Relaxed structures: MoWS3Se

The amount of P in MoWS3Se was varied, by putting it in place of one S atom (site 3 of 6) in cells of 48 and 12 atoms. In each cell the atoms and the lattice relaxed.

MoWS3Se (P3m1), relaxed in PBE+D3(BJ) (VASP):
{"group": "P3m1", "cell": {"a": 3.182, "c": 24.522}, "sites": [["Mo", "1a", 0, 0, 0.8708], ["Mo", "1b", "1/3", "2/3", 0.6264], ["S", "1a", 0, 0, 0.0622], ["S", "1a", 0, 0, 0.1899], ["S", "1a", 0, 0, 0.5631], ["S", "1a", 0, 0, 0.6898], ["S", "1b", "1/3", "2/3", 0.3085], ["S", "1b", "1/3", "2/3", 0.808], ["Se", "1b", "1/3", "2/3", 0.4425], ["Se", "1b", "1/3", "2/3", 0.941], ["W", "1a", 0, 0, 0.3718], ["W", "1b", "1/3", "2/3", 0.126]]}

P substituting for S (site 3 of 6) in MoWS3Se (P3m1), 4.17% P, relaxed in PBE+D3(BJ) (VASP):
{"group": "P3m1", "cell": {"a": 6.376, "c": 24.306}, "sites": [["Mo", "1a", 0, 0, 0.8714], ["Mo", "1c", "2/3", "1/3", 0.6266], ["Mo", "3d", 0.1667, 0.3333, 0.6266], ["Mo", "3d", 0.5, 0, 0.8713], ["P", "1a", 0, 0, 0.1921], ["S", "1a", 0, 0, 0.0629], ["S", "1a", 0, 0, 0.5628], ["S", "1a", 0, 0, 0.6904], ["S", "1c", "2/3", "1/3", 0.3062], ["S", "1c", "2/3", "1/3", 0.8082], ["S", "3d", 0, 0.5, 0.6904], ["S", "3d", 0.0008, 0.5004, 0.1909], ["S", "3d", 0.1657, 0.3313, 0.3061], ["S", "3d", 0.1666, 0.3333, 0.8083], ["S", "3d", 0.5, 0, 0.5628], ["S", "3d", 0.5013, 0.0026, 0.063], ["Se", "1c", "2/3", "1/3", 0.4409], ["Se", "1c", "2/3", "1/3", 0.9422], ["Se", "3d", 0.1667, 0.3334, 0.9422], ["Se", "3d", 0.1669, 0.3338, 0.4412], ["W", "1a", 0, 0, 0.3701], ["W", "1c", "2/3", "1/3", 0.1274], ["W", "3d", 0.0004, 0.5002, 0.3696], ["W", "3d", 0.1662, 0.3324, 0.1272]]}

P substituting for S (site 3 of 6) in MoWS3Se (P3m1), 16.7% P, relaxed in PBE+D3(BJ) (VASP):
12
Lattice="3.1882 0 0 -1.5941 2.7611 0 0 0 24.2546" pbc="T T T"
S 0 0 1.52
W 0 1.841 3.106
P 0 0 4.689
S 0 1.841 7.399
W 0 0 8.952
Se 0 1.841 10.685
S 0 0 13.636
Mo 0 1.841 15.187
S 0 0 16.739
S 0 1.841 19.608
Mo 0 0 21.142
Se 0 1.841 22.866
